Tetragonal Mg2HgO3 from first principles

This crystal was built from Mg2ZnO3 (P42/mmc; itself made from MgO by substitution) by replacing Zn by Hg.

r2SCAN: meta-GGA DFT (VASP), gave the structure
HSE06: hybrid DFT (VASP), relaxed for itself
PBEsol: plane-wave DFT (VASP), relaxed for itself

Computing times, on virtual CPUs of a shared Intel Xeon server
Method | k-points | One run
r2SCAN (VASP) | 4×4×4 | 6 min on 1 CPU
PBEsol (VASP) | 4×4×4 | 76 s on 1 CPU
LAK (VASP) | 4×4×4 | 9.1 min on 1 CPU
r2SCANh (VASP) | 3×3×3 | 2.6 min on 12 CPUs
HSE06 (VASP) | 3×3×3 | 3 min on 8 CPUs
One run is the wall time to compute the 12-atom cell from scratch, at fixed geometry with those k-points, plus any analysis of its bands, orbitals and charges, which differs between methods. Semilocal runs correct the energies, forces and stresses of r2SCANh (VASP) and HSE06 (VASP) for a coarse k-mesh, and a single run's time leaves them out.

A machine-learned potential finds that this structure, once disturbed, distorts and gains at least 33 meV per atom. Spin-orbit coupling is left out of the properties listed below, though the crystal holds Hg. The HSE06 k-mesh is coarse, which can put its gap about 0.05 eV off.

data_Mg2HgO3
_symmetry_space_group_name_H-M 'P42/mmc'
_symmetry_Int_Tables_number 131
_cell_length_a 5.798
_cell_length_b 5.798
_cell_length_c 6.038
_cell_angle_alpha 90
_cell_angle_beta 90
_cell_angle_gamma 90
loop_
_atom_site_label
_atom_site_fract_x
_atom_site_fract_y
_atom_site_fract_z
O1 0.2814 0 0
O2 0.5 0.5 0.25
Mg1 0.5 0.26 0
Hg1 0 0 0.25

Mg has 4 O at 1.97 to 2.05 Å; Hg has 4 O at 2.22 Å.

Property | r2SCAN | HSE06 | PBEsol
Band gap (eV) | 0.89 | 1.94 | 0.59
Formation energy (eV/atom) | −1.864 | −1.751 | −1.742
Volume per atom (Å³) | 16.91 | 16.88 | 16.93
Harmonic-mean electron mass (m_e) | 0.288 | 0.353 | 0.240
Highest TO phonon at Γ (cm⁻¹) | n/a | n/a | 642

In r2SCAN the valence edge is mainly O p. TASK in the program GPAW has no result, as it didn't converge within the allowed steps.

At 0 K, PBEsol finds it unstable, with imaginary vibration at the zone centre (down to 47i cm⁻¹).